Relaxed structures: Al

One point defect at a time was put into pure Al: Al vacancy (site 1 of 4); Al vacancy (site 3 of 4). The perfect cell has 54 atoms. Its lattice was held, and the atoms relaxed.

Al (P31m), relaxed in PBEsol (our DFT code):
{"group": "P31m", "cell": {"a": 7.767, "c": 2.854}, "sites": [["Al", "1a", 0, 0, 0.0021], ["Al", "2b", "1/3", "2/3", 0.498], ["Al", "3c", 0, 0.367, 0.9974], ["Al", "3c", 0, 0.6987, 0.5033]]}

Al (P31m), relaxed in r2SCAN (VASP):
{"group": "P31m", "cell": {"a": 7.722, "c": 2.828}, "sites": [["Al", "1a", 0, 0, 0.9996], ["Al", "2b", "1/3", "2/3", 0.5007], ["Al", "3c", 0, 0.3019, 0.4987], ["Al", "3c", 0, 0.634, 0.001]]}

Al (P31m), relaxed in mBEEF (VASP):
{"group": "P31m", "cell": {"a": 7.751, "c": 2.847}, "sites": [["Al", "1a", 0, 0, 0.9978], ["Al", "2b", "1/3", "2/3", 0.5022], ["Al", "3c", 0, 0.3004, 0.4975], ["Al", "3c", 0, 0.6325, 0.0018]]}

A neutral Al vacancy (site 1 of 4) in Al (P31m), 54-atom cell, relaxed in PBEsol (our DFT code):
{"group": "R3m", "cell": {"a": 13.453, "c": 17.124}, "sites": [["Al", "3a", 0, 0, 0.1745], ["Al", "3a", 0, 0, 0.3359], ["Al", "3a", 0, 0, 0.5012], ["Al", "3a", 0, 0, 0.6657], ["Al", "3a", 0, 0, 0.8262], ["Al", "9b", 0.0926, 0.1852, 0.0798], ["Al", "9b", 0.0933, 0.1866, 0.9199], ["Al", "9b", 0.1008, 0.2016, 0.418], ["Al", "9b", 0.101, 0.2021, 0.5843], ["Al", "9b", 0.1014, 0.2027, 0.2516], ["Al", "9b", 0.1019, 0.2039, 0.7502], ["Al", "9b", 0.2096, 0.4191, 0.9997], ["Al", "9b", 0.2099, 0.4197, 0.1663], ["Al", "9b", 0.2102, 0.4205, 0.3328], ["Al", "9b", 0.2108, 0.4217, 0.8334], ["Al", "9b", 0.2114, 0.4227, 0.4989], ["Al", "9b", 0.2144, 0.4289, 0.666], ["Al", "18c", 0.0011, 0.3307, 0.9163], ["Al", "18c", 0.0016, 0.3309, 0.0827]]}

A neutral Al vacancy (site 1 of 4) in Al (P31m), 54-atom cell, relaxed in r2SCAN (VASP):
{"group": "R3m", "cell": {"a": 13.375, "c": 16.967}, "sites": [["Al", "3a", 0, 0, 0.1723], ["Al", "3a", 0, 0, 0.3349], ["Al", "3a", 0, 0, 0.5009], ["Al", "3a", 0, 0, 0.6656], ["Al", "3a", 0, 0, 0.8271], ["Al", "9b", 0.0947, 0.1895, 0.9192], ["Al", "9b", 0.0948, 0.1895, 0.0801], ["Al", "9b", 0.1007, 0.2014, 0.4176], ["Al", "9b", 0.1011, 0.2021, 0.5838], ["Al", "9b", 0.1014, 0.2028, 0.2507], ["Al", "9b", 0.1019, 0.2037, 0.7498], ["Al", "9b", 0.2104, 0.4207, 0], ["Al", "9b", 0.2107, 0.4214, 0.1667], ["Al", "9b", 0.2108, 0.4217, 0.3331], ["Al", "9b", 0.2112, 0.4225, 0.8334], ["Al", "9b", 0.2118, 0.4236, 0.4995], ["Al", "9b", 0.2145, 0.429, 0.6665], ["Al", "18c", 0.0009, 0.3313, 0.9167], ["Al", "18c", 0.0013, 0.336, 0.7497]]}

A neutral Al vacancy (site 1 of 4) in Al (P31m), 54-atom cell, relaxed in mBEEF (VASP):
{"group": "R3m", "cell": {"a": 13.425, "c": 17.084}, "sites": [["Al", "3a", 0, 0, 0.1739], ["Al", "3a", 0, 0, 0.3349], ["Al", "3a", 0, 0, 0.5014], ["Al", "3a", 0, 0, 0.6667], ["Al", "3a", 0, 0, 0.8269], ["Al", "9b", 0.0926, 0.1851, 0.0796], ["Al", "9b", 0.0933, 0.1866, 0.9199], ["Al", "9b", 0.1, 0.2, 0.4177], ["Al", "9b", 0.1005, 0.2011, 0.5846], ["Al", "9b", 0.1011, 0.2021, 0.251], ["Al", "9b", 0.1018, 0.2036, 0.7503], ["Al", "9b", 0.209, 0.4179, 0.9996], ["Al", "9b", 0.2091, 0.4183, 0.1657], ["Al", "9b", 0.2096, 0.4192, 0.8341], ["Al", "9b", 0.2102, 0.4205, 0.3329], ["Al", "9b", 0.2106, 0.4211, 0.4991], ["Al", "9b", 0.2161, 0.4322, 0.6664], ["Al", "18c", 0.0002, 0.3306, 0.9165], ["Al", "18c", 0.0013, 0.3312, 0.0824]]}

A neutral Al vacancy (site 3 of 4) in Al (P31m), 54-atom cell, relaxed in PBEsol (our DFT code):
53
Lattice="3.8836 -6.7266 -5.7078 -7.7672 0 -5.7078 3.8836 6.7266 -5.7078" pbc="T T T"
Al 0.001 -0.002 -14.28
Al -1.17 2.026 -12.853
Al -1.189 -2.022 -12.85
Al 2.346 0.018 -12.85
Al -2.457 4.256 -11.452
Al -2.482 -4.253 -11.419
Al 1.426 -2.471 -11.362
Al -2.855 -0.009 -11.41
Al 0.002 -0.003 -11.42
Al 4.924 0.023 -11.419
Al 1.435 2.468 -11.41
Al 0.003 -4.482 -9.972
Al -3.916 -2.239 -10.016
Al 3.88 -2.243 -9.972
Al -1.191 -2.028 -9.985
Al 2.351 0.018 -9.985
Al -1.164 2.016 -9.999
Al -3.874 2.248 -9.986
Al 3.896 2.272 -10.016
Al -0.01 4.479 -9.986
Al -2.455 -4.253 -8.566
Al -2.845 -0.003 -8.552
Al 0.01 -0.018 -8.558
Al 4.911 -0.001 -8.566
Al 1.425 2.463 -8.552
Al -2.461 4.262 -8.548
Al 1.426 -2.47 -8.442
Al 2.715 -4.702 -7.138
Al 0.02 -4.459 -7.109
Al -3.881 -2.242 -7.148
Al 3.852 -2.247 -7.109
Al -1.164 -2.034 -7.126
Al -5.422 0.005 -7.144
Al 2.343 -0.009 -7.126
Al -1.161 2.01 -7.131
Al 3.883 2.24 -7.148
Al -3.876 2.255 -7.116
Al -0.015 4.484 -7.116
Al 2.706 4.698 -7.144
Al -2.858 0.006 -5.7
Al 0.022 -0.037 -5.704
Al 1.423 2.478 -5.7
Al 2.704 -4.684 -4.302
Al -1.177 -2.03 -4.292
Al -5.426 -0.004 -4.292
Al 2.346 0.004 -4.292
Al -1.158 2.005 -4.287
Al 2.717 4.697 -4.292
Al 1.421 -2.461 -2.973
Al -2.851 -0.006 -2.85
Al 0.008 -0.013 -2.863
Al 1.431 2.466 -2.85
Al 0.001 -0.002 -0.002

A neutral Al vacancy (site 3 of 4) in Al (P31m), 54-atom cell, relaxed in r2SCAN (VASP):
53
Lattice="3.861 -6.6874 -5.6557 -7.722 0 -5.6557 3.861 6.6874 -5.6557" pbc="T T T"
Al 0.003 -0.005 -14.144
Al -1.178 -2.013 -12.732
Al 2.333 0.013 -12.732
Al -1.162 2.013 -12.726
Al -2.471 -4.232 -11.319
Al 1.414 -2.448 -11.276
Al -2.828 -0.012 -11.306
Al 0.003 -0.006 -11.311
Al 4.9 0.024 -11.319
Al 1.424 2.444 -11.306
Al -2.45 4.243 -11.332
Al -0.001 -4.459 -9.891
Al -3.889 -2.223 -9.915
Al 3.862 -2.229 -9.891
Al -1.185 -2.019 -9.896
Al 2.341 0.017 -9.896
Al -1.159 2.007 -9.904
Al -3.849 2.239 -9.892
Al 3.869 2.257 -9.915
Al -0.014 4.453 -9.892
Al -2.446 -4.239 -8.488
Al -2.819 -0.001 -8.472
Al 0.011 -0.02 -8.478
Al 4.895 -0.001 -8.488
Al 1.41 2.44 -8.472
Al -2.45 4.244 -8.471
Al 1.418 -2.456 -8.392
Al 2.7 -4.676 -7.084
Al 0.015 -4.439 -7.057
Al -3.861 -2.229 -7.074
Al 3.837 -2.232 -7.057
Al -1.168 -2.024 -7.064
Al -5.387 0.009 -7.073
Al 2.337 0 -7.064
Al -1.157 2.004 -7.072
Al -3.854 2.241 -7.056
Al 3.861 2.229 -7.074
Al -0.014 4.458 -7.056
Al 2.686 4.67 -7.073
Al 0.018 -0.031 -5.652
Al -2.839 0.007 -5.649
Al 1.413 2.462 -5.649
Al -1.155 2.001 -4.255
Al 2.691 -4.661 -4.248
Al -1.182 -2.018 -4.245
Al -5.395 -0.005 -4.249
Al 2.339 0.014 -4.245
Al 2.701 4.67 -4.249
Al 1.412 -2.446 -2.919
Al -2.827 -0.009 -2.831
Al 0.009 -0.016 -2.839
Al 1.421 2.444 -2.831
Al -0.001 0.001 -0.002

A neutral Al vacancy (site 3 of 4) in Al (P31m), 54-atom cell, relaxed in mBEEF (VASP):
53
Lattice="3.8756 -6.7127 -5.6946 -7.7512 0 -5.6946 3.8756 6.7127 -5.6946" pbc="T T T"
Al 0 0.001 -14.252
Al -1.187 -2.011 -12.822
Al 2.335 0.023 -12.822
Al -1.167 2.022 -12.838
Al -2.47 -4.246 -11.395
Al -2.854 -0.012 -11.386
Al -0.002 0.004 -11.404
Al 4.912 0.017 -11.395
Al 1.438 2.465 -11.386
Al -2.449 4.241 -11.447
Al -3.874 6.709 -11.384
Al 1.42 -2.459 -11.304
Al -3.921 -2.233 -10.002
Al -1.189 -2.017 -9.96
Al 2.342 0.021 -9.96
Al -1.164 2.015 -9.986
Al -3.868 2.237 -9.958
Al 3.895 2.279 -10.002
Al -0.004 4.468 -9.958
Al 0.001 -4.471 -9.945
Al 3.872 -2.237 -9.945
Al 0.004 -0.007 -8.562
Al -2.438 -4.239 -8.549
Al -2.848 -0.01 -8.534
Al 4.89 -0.008 -8.549
Al 1.433 2.461 -8.534
Al -2.452 4.246 -8.52
Al 1.43 -2.478 -8.365
Al 2.717 -4.707 -7.129
Al 0.031 -4.437 -7.075
Al -3.865 -2.238 -7.126
Al 3.827 -2.246 -7.075
Al -1.146 -2.016 -7.108
Al -5.417 0.001 -7.133
Al 2.319 -0.016 -7.108
Al -1.154 1.999 -7.119
Al 3.87 2.228 -7.126
Al -3.866 2.252 -7.089
Al -0.017 4.474 -7.089
Al 2.708 4.692 -7.133
Al -2.859 0.01 -5.685
Al 0.023 -0.039 -5.689
Al 1.42 2.481 -5.685
Al 2.704 -4.683 -4.292
Al -1.163 -2.014 -4.284
Al -5.42 -0.013 -4.285
Al 2.326 0 -4.284
Al -1.153 1.997 -4.274
Al 2.721 4.688 -4.285
Al 1.426 -2.47 -3.019
Al -2.853 -0.006 -2.841
Al 0.005 -0.009 -2.849
Al 1.432 2.468 -2.841
